Crystal record: K2WOF4 (Cmcm)

K2WOF4 was built from K2TeOF4 (Cmcm) by replacing Te by W.

Method
r2SCAN: meta-GGA DFT (VASP), gave the structure
PBEsol: plane-wave DFT (GPAW), relaxed for itself
CHGNet 0.3.0: machine-learned potential, relaxed for itself
optB88-vdW: plane-wave DFT (VASP), at the r2SCAN geometry

Computing times, on virtual CPUs of a shared server
Method | k-points | One run
r2SCAN (VASP) | 6×6×5 | not given
r2SCAN (GPAW) | 6×6×5 | 11 min on 8 CPUs
PBEsol (GPAW) | 6×6×5 | 5.1 min on 8 CPUs
optB88-vdW (VASP) | 6×6×5 | not given
SCAN (VASP) | 6×6×5 | not given
CHGNet 0.3.0 | n/a | under 1 s on 1 CPU
One run is the wall time to compute the 16-atom cell from scratch, at fixed geometry with those k-points, plus any analysis of its bands, orbitals and charges, which differs between methods.

A machine-learned potential finds that this structure, once disturbed, distorts and gains at least 88 meV per atom. Spin-orbit coupling is left out of the properties listed below, though the crystal holds W.

Structure
The crystal is orthorhombic, Cmcm (No. 63), with a = 6.139 Å, b = 13.902 Å, c = 6.419 Å. Its sites are O 4c (0, 0.7289, 1/4); F 16h (0.262, 0.3959, 0.053); K 4c (0, 0.5345, 1/4), 4c (0, 0.2318, 1/4); W 4c (0, 0.1477, 3/4).

Properties
Property | r2SCAN | PBEsol | CHGNet 0.3.0 | optB88-vdW
Band gap (eV) | 1.07 | 0.55 | n/a | 0.55
Formation energy (eV/atom) | −2.505 | −2.284 | n/a | n/a
Volume per atom (Å³) | 17.12 | 16.76 | 18.55 | n/a

In r2SCAN the gap is indirect; the valence edge is mainly W d.

Stability
At 0 K, CHGNet 0.3.0 finds it unstable, with imaginary vibration at the zone centre (down to 57i cm⁻¹).